Crystal record: ZrPdSi (P-6m2)

This crystal was built from ScPdSi (P-6m2) by replacing Sc by Zr.

r2SCAN: meta-GGA DFT, gave the structure
HSE06: hybrid DFT, relaxed for itself

Computing times, on virtual CPUs of a shared AMD EPYC server
Method | k-points | One run
r2SCAN | 10×10×6 | 49 s on 1 CPU
HSE06 | 8×8×5 | 68 s on 4 CPUs
PBEsol+DMFT (w2dynamics) | 16×14×14 | not given
One run is the wall time to compute the 6-atom cell from scratch, at fixed geometry with those k-points, plus any analysis of its bands, orbitals and charges, which differs between methods. DMFT's k-points and times are for primitive cells, which can have fewer atoms, and one run covers its bands and all the iterations of its loop.

A machine-learned potential finds that this structure, once disturbed, distorts and gains at least 29 meV per atom. The plasma energy is the unscreened one, from the bands' slopes on the Fermi surface, which was sampled on a fine grid of its own, and not on the k-mesh. It is not the plasmon's energy, which is shifted by transitions between bands. Among metals that have been measured, Drude fits to optical data mostly come within 10% of such values for simple and noble metals. They are up to about 40% lower for transition metals and their compounds, and lower still for strongly correlated ones. The mean over directions is a root mean square, and can be far from the value in any one direction: here the values in the basal plane and along c differ by a factor of up to 1.5. The product ρλ of resistivity and mean free path follows from the Fermi surface alone, which was sampled on a fine grid of its own, and not on the k-mesh. It assumes one mean free path λ for all electrons, and gives neither ρ nor λ by itself. The smaller it is, the less resistivity a thin film's or wire's surfaces add. As a guide to real films it is rough: among metals that have been measured, fits to resistivity against thickness match it for some, and are larger for most, at times tenfold. The mean over directions is a harmonic one, and can be far from the value in any one direction: here the values in the basal plane and along c differ by a factor of up to 2.1. HSE06 tends to make a metal's bands too wide and its moments too large, so a GGA is often nearer to measurement.

The crystal is hexagonal (P-6m2). Its 6-atom cell in POSCAR format:
ZrPdSi
1.0
4.2415 0 0
-2.1207 3.6732 0
0 0 6.4256
Si Zr Pd
2 2 2
Direct
0.6667 0.3333 0.25
0.6667 0.3333 0.75
0 0 0
0 0 0.5
0.3333 0.6667 0.25
0.3333 0.6667 0.75

Formation energy (eV/atom): r2SCAN gives −0.904, HSE06 gives −1.009
Volume per atom (Å³): r2SCAN gives 16.68, HSE06 gives 16.50
Drude plasma energy (mean over directions), in eV: r2SCAN gives 4.41
Resistivity times mean free path, ρλ (mean over directions), in 10⁻¹⁶ Ω m²: r2SCAN gives 15.3

It has no band gap in r2SCAN. It has none in HSE06 either. Dynamical mean-field theory (PBEsol+DMFT in w2dynamics; U = 5.1 eV and J = 0.7 eV on Pd d) describes the paramagnet at 600 K. Such results depend on U and J. The paramagnet is a Fermi liquid. It has a mass enhancement of 1.0 and no large unscreened d moment.

At 0 K, PBEsol in a DFT program finds no imaginary vibration at the zone centre, though the machine-learned potential PET-OMAD-S finds it unstable, with imaginary vibration at the zone centre (down to 49i cm⁻¹).